Relaxed structures: MnMoO4

Biaxial strain was applied to MnMoO4 in the (010) plane. Positive strain is tensile. Indices refer to the conventional cell of the ordered crystal (Cmmm). On the tetragonal axes of the simpler crystal in which Mn and Mo aren't told apart, (010) is of the type {110}. The atoms and the rest of the lattice relaxed, so that the only stress is the imposed one.

MnMoO4 (Cmmm), spin-polarized, relaxed in LDA (VASP):
{"group": "Cmmm", "cell": {"a": 6.385, "b": 6.554, "c": 2.783}, "sites": [["Mn", "2c", 0, 0.5, 0.5], ["Mo", "2a", 0, 0, 0], ["O", "4g", 0.1988, 0.5, 0], ["O", "4j", 0, 0.2148, 0.5]]}

MnMoO4 (Cmmm), -0.5% biaxial strain in the (010) plane, spin-polarized, relaxed in LDA (VASP):
{"group": "Cmmm", "cell": {"a": 6.353, "b": 6.568, "c": 2.769}, "sites": [["Mn", "2c", 0, 0.5, 0.5], ["Mo", "2a", 0, 0, 0], ["O", "4g", 0.1986, 0.5, 0], ["O", "4j", 0, 0.2152, 0.5]]}

MnMoO4 (Cmmm), +0.5% biaxial strain in the (010) plane, spin-polarized, relaxed in LDA (VASP):
{"group": "Cmmm", "cell": {"a": 6.417, "b": 6.541, "c": 2.796}, "sites": [["Mn", "2c", 0, 0.5, 0.5], ["Mo", "2a", 0, 0, 0], ["O", "4g", 0.1988, 0.5, 0], ["O", "4j", 0, 0.2143, 0.5]]}

MnMoO4 (Cmmm), +1% biaxial strain in the (010) plane, spin-polarized, relaxed in LDA (VASP):
{"group": "Cmmm", "cell": {"a": 6.449, "b": 6.528, "c": 2.81}, "sites": [["Mn", "2c", 0, 0.5, 0.5], ["Mo", "2a", 0, 0, 0], ["O", "4g", 0.1989, 0.5, 0], ["O", "4j", 0, 0.2138, 0.5]]}

MnMoO4 (Cmmm), +1% biaxial strain in the (010) plane, other dimensions held, spin-polarized, relaxed in LDA (VASP):
{"group": "Cmmm", "cell": {"a": 6.449, "b": 6.554, "c": 2.81}, "sites": [["Mn", "2c", 0, 0.5, 0.5], ["Mo", "2a", 0, 0, 0], ["O", "4g", 0.1989, 0.5, 0], ["O", "4j", 0, 0.2136, 0.5]]}
